EuRh4B (P6/mmm)

The starting structure is that of PrNi4B (P6/mmm), with Pr replaced by Eu, and Ni replaced by Rh.

VASP relaxed the atoms and the lattice in PBE+U, with PBE PAW potentials (B, Rh_pv, Eu), a 520 eV cutoff, Gaussian smearing of 0.1 eV, U = 6 eV on Eu f and 6×6×4 k-points along the computed cell's own vectors. The spins are collinear and spin–orbit coupling is left out, so no moment has an orbital part. An atom's moment is the part within a sphere round it, so the atoms' moments needn't add up to the cell's.

Computing times, on virtual CPUs of a shared Intel Xeon server
Method | k-points | Work | Runs | Total CPU time
PBE+U (VASP) | 6×6×4 | 1 cell of 12 atoms, relaxed | 7 | 74 h
A total includes any relaxation, mostly from another method's geometry, and further runs for band edges, spin states, other properties or references, whose cells and meshes can differ.

The PBE+U formation energy is against the pure elements, each relaxed by the same method, and has no fitted corrections. In a test on known compounds, such values lay typically 0.05 eV per atom from measured enthalpies, and over 0.18 in one case of ten. It doesn't show whether the crystal is stable against other compounds.

The crystal is hexagonal, P6/mmm (No. 191), with a = 5.491 Å, c = 7.276 Å. These and the sites are of the conventional cell, and the computed one has 12 atoms.

Element | Site | Position | Spin moment in PBE+U (μB)
B | 2d | 1/3, 2/3, 1/2 | 0.00
Rh | 2c | 1/3, 2/3, 0 | −0.18
Rh | 6i | 0, 1/2, 0.2991 | −0.08
Eu | 1a | 0, 0, 0 | 6.64
Eu | 1b | 0, 0, 1/2 | 6.64

Net spin moment of the 12-atom cell: PBE+U gives 13.17 μB
Formation energy: PBE+U gives −0.317 eV/atom
Volume: PBE+U gives 15.83 Å³ per atom

In PBE+U the state given has parallel spins, and no gap or one of under 0.1 eV. Its spins started with sizes of 7 μB on Eu. The crystal was relaxed from a start with parallel spins. No other order was tried, so the true one is left open. The relaxation kept the symmetry of the atoms and their starting spins. Any distortions of under 0.02 Å were then averaged out.